Mg4Ta4FeRu3Ni4 (P-43m)

Mg4Ta4FeRu3Ni4 was modelled from MgNbRuNi (F-43m) by replacing 25% of the Ru by Fe in an ordered pattern, then replacing Nb by Ta.

How was it computed?
VASP relaxed the cell in r2SCAN, with PBE PAW potentials (Mg, Fe, Ni, Ru_pv, Ta_pv), a 450 eV cutoff, Gaussian smearing of 0.1 eV. A copy was also relaxed with the machine-learned potential PET-OMat-S.

Computing times, on virtual CPUs of a shared Intel Xeon server
Method | k-points | One run
r2SCAN (VASP) | 5×5×5 | not given
r2SCAN (GPAW) | 5×5×5 | 20 min on 8 CPUs
r2SCAN+rVV10 (VASP) | 5×5×5 | not given
PET-OMat-S | n/a | under 1 s on 1 CPU
One run is the wall time to compute the 16-atom cell from scratch, at fixed geometry with those k-points, plus any analysis of its bands, orbitals and charges, which differs between methods.

The properties listed below are for a state with no moment on Fe or Ni. The density of states is a broadened average over interpolated bands, and can be 20% or more from the value at the Fermi level itself.

What does the calculation predict?
Property | r2SCAN | PET-OMat-S
Formation energy (eV/atom) | −0.179 | −0.182
Volume per atom (Å³) | 14.28 | 14.58
Bulk modulus (GPa) | n/a | 168
Density of states within 0.4 eV of E_F (states/eV per atom) | 0.63 | n/a

It has no band gap in r2SCAN.

What is known of its stability?
At 0 K, PET-OMat-S finds no imaginary vibration at the zone centre.

Where are the atoms?
Cubic, P-43m (No. 215), with a = 6.114 Å
Mg 4e (0.248, 0.248, 0.752)
Ni 1b (1/2, 1/2, 1/2), 3d (0, 0, 1/2)
Ta 4e (0.246, 0.246, 0.246)
Fe 1a (0, 0, 0)
Ru 3c (0, 1/2, 1/2)